Relaxed structures: Ni3Cu3Sn2

In Ni3Cu3Sn2, every Sn atom was replaced by Al, Si or In. Each began in the structure of Ni3Cu3Sn2, and the atoms and the lattice relaxed within its symmetry.

Ni3Cu3Sn2 (R-3m), unstable to distortion according to a learned potential, relaxed in r2SCAN (VASP):
{"group": "R-3m", "cell": {"a": 4.199, "c": 20.839}, "sites": [["Cu", "3a", 0, 0, 0], ["Cu", "6c", 0, 0, 0.1271], ["Ni", "3b", 0, 0, 0.5], ["Ni", "6c", 0, 0, 0.3753], ["Sn", "6c", 0, 0, 0.2527]]}

Ni3Cu3Al2 (R-3m), relaxed in r2SCAN (VASP):
{"group": "R-3m", "cell": {"a": 4.009, "c": 19.828}, "sites": [["Al", "6c", 0, 0, 0.2519], ["Cu", "3a", 0, 0, 0], ["Cu", "6c", 0, 0, 0.1245], ["Ni", "3b", 0, 0, 0.5], ["Ni", "6c", 0, 0, 0.3751]]}

Ni3Cu3Si2 (R-3m), unstable to distortion according to a learned potential, relaxed in r2SCAN (VASP):
{"group": "R-3m", "cell": {"a": 3.948, "c": 19.561}, "sites": [["Cu", "3a", 0, 0, 0], ["Cu", "6c", 0, 0, 0.1256], ["Ni", "3b", 0, 0, 0.5], ["Ni", "6c", 0, 0, 0.3757], ["Si", "6c", 0, 0, 0.2541]]}

Ni3Cu3In2 (R-3m), unstable to distortion according to a learned potential, relaxed in r2SCAN (VASP):
{"group": "R-3m", "cell": {"a": 4.195, "c": 20.797}, "sites": [["Cu", "3a", 0, 0, 0], ["Cu", "6c", 0, 0, 0.1252], ["In", "6c", 0, 0, 0.2509], ["Ni", "3b", 0, 0, 0.5], ["Ni", "6c", 0, 0, 0.3743]]}

Ni3Cu3Al2 (R-3m), held on the lattice of Ni3Cu3Sn2, relaxed in PBE (VASP):
{"group": "R-3m", "cell": {"a": 4.25, "c": 21.101}, "sites": [["Al", "6c", 0, 0, 0.2539], ["Cu", "3a", 0, 0, 0], ["Cu", "6c", 0, 0, 0.1249], ["Ni", "3b", 0, 0, 0.5], ["Ni", "6c", 0, 0, 0.3758]]}

Ni3Cu3Al2 (R-3m), held on the lattice of Ni3Cu3Sn2, relaxed in r2SCAN (VASP):
{"group": "R-3m", "cell": {"a": 4.199, "c": 20.839}, "sites": [["Al", "6c", 0, 0, 0.2535], ["Cu", "3a", 0, 0, 0], ["Cu", "6c", 0, 0, 0.1248], ["Ni", "3b", 0, 0, 0.5], ["Ni", "6c", 0, 0, 0.3756]]}
